Relaxed structures: Sr2CaPd3Sb4

One point defect at a time was put into Sr2CaPd3Sb4: Sr vacancy; Sb vacancy (site 1 of 3); Pd-on-Sb antisite (site 2 of 3). The perfect cell has 30 atoms. Its lattice was held, and the atoms relaxed.

A neutral Sr vacancy in Sr2CaPd3Sb4 (P-4m2), 30-atom cell, relaxed in r2SCAN:
29
Lattice="4.638 -4.638 0 4.638 9.276 0 0 0 11.9097" pbc="T T T"
Ca 4.638 0 0.074
Ca 0.327 -0.24 0.18
Ca 4.311 4.878 0.18
Sb 6.957 4.638 1.669
Sb 2.405 0.818 2.091
Sb 2.233 3.82 2.091
Sr 4.239 -2.331 3.258
Sr 5.037 2.331 3.258
Pd 6.957 4.638 4.449
Pd 2.362 0.1 4.683
Pd 2.276 4.538 4.683
Sb 6.992 2.311 5.947
Sb 4.672 4.645 5.87
Sb 9.242 4.631 5.87
Sb 6.922 6.965 5.947
Sb 4.638 0 6.048
Sb 2.319 2.319 6.161
Pd 4.638 6.957 7.298
Pd 4.578 -2.371 7.395
Pd 4.698 2.371 7.395
Sr 2.32 -0.036 8.756
Sr 6.956 0.036 8.756
Sr 6.957 4.638 8.782
Sb 4.638 6.957 9.948
Sb 4.641 -2.39 10.075
Sb 4.635 2.39 10.075
Pd 2.319 2.319 11.547
Pd 6.947 2.777 11.501
Pd 6.967 6.499 11.501

A neutral Sr vacancy in Sr2CaPd3Sb4 (P-4m2), 30-atom cell, relaxed in PBEsol:
29
Lattice="4.5922 -4.5922 0 4.5926 9.1848 0 0 0 11.7701" pbc="T T T"
Ca 4.592 0 0.069
Ca 0.337 -0.266 0.187
Ca 4.256 4.858 0.187
Sb 6.889 4.593 1.642
Sb 2.383 0.784 2.064
Sb 2.209 3.809 2.064
Sr 4.207 -2.299 3.207
Sr 4.978 2.3 3.207
Pd 6.889 4.593 4.365
Pd 2.344 0.098 4.61
Pd 2.249 4.495 4.61
Sb 4.625 4.597 5.795
Sb 9.152 4.588 5.795
Sb 6.919 2.294 5.865
Sb 6.858 6.891 5.865
Sb 4.592 0 5.99
Sb 2.296 2.296 6.088
Pd 4.593 6.889 7.216
Pd 4.531 -2.353 7.328
Pd 4.653 2.353 7.328
Sr 2.302 -0.043 8.657
Sr 6.883 0.043 8.657
Sr 6.889 4.593 8.672
Sb 4.593 6.889 9.827
Sb 4.604 -2.386 9.971
Sb 4.58 2.386 9.971
Pd 2.296 2.296 11.45
Pd 6.88 2.744 11.373
Pd 6.898 6.441 11.373

A neutral Sb vacancy (site 1 of 3) in Sr2CaPd3Sb4 (P-4m2), 30-atom cell, relaxed in r2SCAN:
{"group": "C222", "cell": {"a": 6.559, "b": 19.677, "c": 11.91}, "sites": [["Ca", "2a", 0, 0, 0], ["Ca", "4g", 0, 0.3312, 0], ["Pd", "2b", 0, 0.5, 0], ["Pd", "4g", 0, 0.168, 0], ["Pd", "4k", 0.25, 0.25, 0.6094], ["Pd", "8l", 0.2341, 0.0844, 0.3794], ["Sb", "2d", 0, 0, 0.5], ["Sb", "4h", 0, 0.1682, 0.5], ["Sb", "4h", 0, 0.3429, 0.5], ["Sb", "4k", 0.25, 0.25, 0.8375], ["Sb", "8l", 0.2448, 0.4178, 0.1575], ["Sr", "4k", 0.25, 0.25, 0.268], ["Sr", "8l", 0.2493, 0.4171, 0.7307]]}

A neutral Sb vacancy (site 1 of 3) in Sr2CaPd3Sb4 (P-4m2), 30-atom cell, relaxed in PBEsol:
{"group": "C222", "cell": {"a": 6.494, "b": 19.484, "c": 11.77}, "sites": [["Ca", "2a", 0, 0, 0], ["Ca", "4g", 0, 0.3311, 0], ["Pd", "2b", 0, 0.5, 0], ["Pd", "4g", 0, 0.1674, 0], ["Pd", "4k", 0.25, 0.25, 0.6115], ["Pd", "8l", 0.2364, 0.0839, 0.3786], ["Sb", "2d", 0, 0, 0.5], ["Sb", "4h", 0, 0.1679, 0.5], ["Sb", "4h", 0, 0.3424, 0.5], ["Sb", "4k", 0.25, 0.25, 0.8385], ["Sb", "8l", 0.2449, 0.4176, 0.1562], ["Sr", "4k", 0.25, 0.25, 0.2677], ["Sr", "8l", 0.2492, 0.4173, 0.7315]]}

A neutral Pd-on-Sb antisite (site 2 of 3) in Sr2CaPd3Sb4 (P-4m2), 30-atom cell, relaxed in r2SCAN:
{"group": "C222", "cell": {"a": 6.559, "b": 19.677, "c": 11.91}, "sites": [["Ca", "2a", 0, 0, 0], ["Ca", "4g", 0, 0.3303, 0], ["Pd", "2b", 0, 0.5, 0], ["Pd", "2d", 0, 0, 0.5], ["Pd", "4g", 0, 0.1655, 0], ["Pd", "4k", 0.25, 0.25, 0.6091], ["Pd", "8l", 0.2345, 0.4162, 0.3795], ["Sb", "2c", 0, 0.5, 0.5], ["Sb", "4h", 0, 0.1559, 0.5], ["Sb", "4h", 0, 0.3321, 0.5], ["Sb", "4k", 0.25, 0.25, 0.8366], ["Sb", "8l", 0.2437, 0.4171, 0.1568], ["Sr", "4k", 0.25, 0.25, 0.269], ["Sr", "8l", 0.2449, 0.0827, 0.7322]]}

A neutral Pd-on-Sb antisite (site 2 of 3) in Sr2CaPd3Sb4 (P-4m2), 30-atom cell, relaxed in PBEsol:
{"group": "C222", "cell": {"a": 6.494, "b": 19.484, "c": 11.77}, "sites": [["Ca", "2a", 0, 0, 0], ["Ca", "4g", 0, 0.3296, 0], ["Pd", "2b", 0, 0.5, 0], ["Pd", "2d", 0, 0, 0.5], ["Pd", "4g", 0, 0.1655, 0], ["Pd", "4k", 0.25, 0.25, 0.6107], ["Pd", "8l", 0.2356, 0.4165, 0.3779], ["Sb", "2c", 0, 0.5, 0.5], ["Sb", "4h", 0, 0.156, 0.5], ["Sb", "4h", 0, 0.3324, 0.5], ["Sb", "4k", 0.25, 0.25, 0.8371], ["Sb", "8l", 0.2428, 0.4168, 0.1552], ["Sr", "4k", 0.25, 0.25, 0.2687], ["Sr", "8l", 0.2438, 0.0823, 0.7326]]}
